Relaxed structures: HfSeTe

The amount of Sb in strained HfSeTe was varied, by putting it in place of one Hf atom (next to 6 Se) in cells of 24 and 12 atoms. In each cell the atoms and the lattice normal to the strained plane relaxed.

HfSeTe (P-6m2), under -0.5% of biaxial strain in the (0001) plane, relaxed in rev-vdW-DF2 (VASP):
{"group": "P-6m2", "cell": {"a": 3.724, "c": 13.551}, "sites": [["Hf", "1b", 0, 0, 0.5], ["Hf", "1e", "2/3", "1/3", 0], ["Se", "2g", 0, 0, 0.1225], ["Te", "2i", "2/3", "1/3", 0.3592]]}

Sb substituting for Hf (next to 6 Se) in HfSeTe (P-6m2), under -0.5% of biaxial strain in the (0001) plane, 12.5% Sb, relaxed in rev-vdW-DF2 (VASP):
{"group": "P-6m2", "cell": {"a": 7.448, "c": 13.49}, "sites": [["Hf", "1b", 0, 0, 0.5], ["Hf", "3j", 0.3354, 0.1677, 0], ["Hf", "3k", 0, 0.5, 0.5], ["Sb", "1c", "1/3", "2/3", 0], ["Se", "2g", 0, 0, 0.1222], ["Se", "6n", 0.511, 0.022, 0.1264], ["Te", "2h", "1/3", "2/3", 0.3582], ["Te", "6n", 0.333, 0.1665, 0.3587]]}

Sb substituting for Hf (next to 6 Se) in HfSeTe (P-6m2), under -0.5% of biaxial strain in the (0001) plane, 25% Sb, relaxed in rev-vdW-DF2 (VASP):
12
Lattice="1.8619 -3.2249 0 1.8619 3.2249 0 0 0 27.1089" pbc="T T T"
Sb 0 0 0
Se 1.862 1.075 1.856
Te 0 0 4.905
Hf 1.862 1.075 6.809
Te 0 0 8.714
Se 1.862 1.075 11.896
Hf 0 0 13.554
Se 1.862 1.075 15.213
Te 0 0 18.395
Hf 1.862 1.075 20.3
Te 0 0 22.204
Se 1.862 1.075 25.252
